Relaxed structures: Pb3CdSe2Te2

In Pb3CdSe2Te2, every Cd atom was replaced by Zn or Hg. Each began in the structure of Pb3CdSe2Te2, and the atoms and the lattice relaxed within its symmetry.

Pb3CdSe2Te2 (R-3m), relaxed in r2SCAN+rVV10 (our DFT code):
{"group": "R-3m", "cell": {"a": 4.376, "c": 42.924}, "sites": [["Cd", "3a", 0, 0, 0], ["Pb", "3b", 0, 0, 0.5], ["Pb", "6c", 0, 0, 0.2585], ["Se", "6c", 0, 0, 0.3672], ["Te", "6c", 0, 0, 0.1208]]}

Pb3CdSe2Te2 (R-3m), relaxed in HSE03 (our DFT code):
{"group": "R-3m", "cell": {"a": 4.402, "c": 43.144}, "sites": [["Cd", "3a", 0, 0, 0], ["Pb", "3b", 0, 0, 0.5], ["Pb", "6c", 0, 0, 0.2582], ["Se", "6c", 0, 0, 0.3674], ["Te", "6c", 0, 0, 0.1209]]}

Pb3CdSe2Te2 (R-3m), relaxed in rev-vdW-DF2 (CP2K):
{"group": "R-3m", "cell": {"a": 4.458, "c": 43.568}, "sites": [["Cd", "3a", 0, 0, 0], ["Pb", "3b", 0, 0, 0.5], ["Pb", "6c", 0, 0, 0.2585], ["Se", "6c", 0, 0, 0.3669], ["Te", "6c", 0, 0, 0.1207]]}

Pb3ZnSe2Te2 (R-3m), unstable to distortion according to a learned potential, relaxed in HSE03 (our DFT code):
{"group": "R-3m", "cell": {"a": 4.331, "c": 42.886}, "sites": [["Pb", "3b", 0, 0, 0.5], ["Pb", "6c", 0, 0, 0.2601], ["Se", "6c", 0, 0, 0.3644], ["Te", "6c", 0, 0, 0.1199], ["Zn", "3a", 0, 0, 0]]}

Pb3ZnSe2Te2 (R-3m), unstable to distortion according to a learned potential, relaxed in rev-vdW-DF2 (CP2K):
{"group": "R-3m", "cell": {"a": 4.393, "c": 43.212}, "sites": [["Pb", "3b", 0, 0, 0.5], ["Pb", "6c", 0, 0, 0.2605], ["Se", "6c", 0, 0, 0.3639], ["Te", "6c", 0, 0, 0.1197], ["Zn", "3a", 0, 0, 0]]}

Pb3HgSe2Te2 (R-3m), unstable to distortion according to a learned potential, relaxed in PBEsol (our DFT code):
{"group": "R-3m", "cell": {"a": 4.374, "c": 42.281}, "sites": [["Hg", "3a", 0, 0, 0], ["Pb", "3b", 0, 0, 0.5], ["Pb", "6c", 0, 0, 0.2588], ["Se", "6c", 0, 0, 0.368], ["Te", "6c", 0, 0, 0.1207]]}

Pb3HgSe2Te2 (R-3m), unstable to distortion according to a learned potential, relaxed in r2SCAN+rVV10 (our DFT code):
{"group": "R-3m", "cell": {"a": 4.405, "c": 42.541}, "sites": [["Hg", "3a", 0, 0, 0], ["Pb", "3b", 0, 0, 0.5], ["Pb", "6c", 0, 0, 0.2587], ["Se", "6c", 0, 0, 0.3682], ["Te", "6c", 0, 0, 0.1207]]}

Pb3HgSe2Te2 (R-3m), unstable to distortion according to a learned potential, relaxed in HSE03 (our DFT code):
{"group": "R-3m", "cell": {"a": 4.424, "c": 42.861}, "sites": [["Hg", "3a", 0, 0, 0], ["Pb", "3b", 0, 0, 0.5], ["Pb", "6c", 0, 0, 0.2584], ["Se", "6c", 0, 0, 0.3681], ["Te", "6c", 0, 0, 0.1209]]}

Pb3HgSe2Te2 (R-3m), unstable to distortion according to a learned potential, relaxed in rev-vdW-DF2 (CP2K):
{"group": "R-3m", "cell": {"a": 4.489, "c": 43.237}, "sites": [["Hg", "3a", 0, 0, 0], ["Pb", "3b", 0, 0, 0.5], ["Pb", "6c", 0, 0, 0.2588], ["Se", "6c", 0, 0, 0.368], ["Te", "6c", 0, 0, 0.1207]]}

Pb3ZnSe2Te2 (R-3m), held on the lattice of Pb3CdSe2Te2, relaxed in HSE06 (our DFT code):
{"group": "R-3m", "cell": {"a": 4.398, "c": 43.117}, "sites": [["Pb", "3b", 0, 0, 0.5], ["Pb", "6c", 0, 0, 0.26], ["Se", "6c", 0, 0, 0.3646], ["Te", "6c", 0, 0, 0.12], ["Zn", "3a", 0, 0, 0]]}

Pb3ZnSe2Te2 (R-3m), held on the lattice of Pb3CdSe2Te2, relaxed in PBEsol (our DFT code):
{"group": "R-3m", "cell": {"a": 4.351, "c": 42.57}, "sites": [["Pb", "3b", 0, 0, 0.5], ["Pb", "6c", 0, 0, 0.2605], ["Se", "6c", 0, 0, 0.364], ["Te", "6c", 0, 0, 0.1197], ["Zn", "3a", 0, 0, 0]]}

Pb3ZnSe2Te2 (R-3m), held on the lattice of Pb3CdSe2Te2, relaxed in r2SCAN (our DFT code):
{"group": "R-3m", "cell": {"a": 4.403, "c": 43.216}, "sites": [["Pb", "3b", 0, 0, 0.5], ["Pb", "6c", 0, 0, 0.2602], ["Se", "6c", 0, 0, 0.3644], ["Te", "6c", 0, 0, 0.1199], ["Zn", "3a", 0, 0, 0]]}

Pb3ZnSe2Te2 (R-3m), held on the lattice of Pb3CdSe2Te2, relaxed in HSE03 (our DFT code):
{"group": "R-3m", "cell": {"a": 4.402, "c": 43.144}, "sites": [["Pb", "3b", 0, 0, 0.5], ["Pb", "6c", 0, 0, 0.26], ["Se", "6c", 0, 0, 0.3646], ["Te", "6c", 0, 0, 0.12], ["Zn", "3a", 0, 0, 0]]}

Pb3ZnSe2Te2 (R-3m), held on the lattice of Pb3CdSe2Te2, relaxed in rev-vdW-DF2 (CP2K):
{"group": "R-3m", "cell": {"a": 4.458, "c": 43.566}, "sites": [["Pb", "3b", 0, 0, 0.5], ["Pb", "6c", 0, 0, 0.2604], ["Se", "6c", 0, 0, 0.3641], ["Te", "6c", 0, 0, 0.1198], ["Zn", "3a", 0, 0, 0]]}
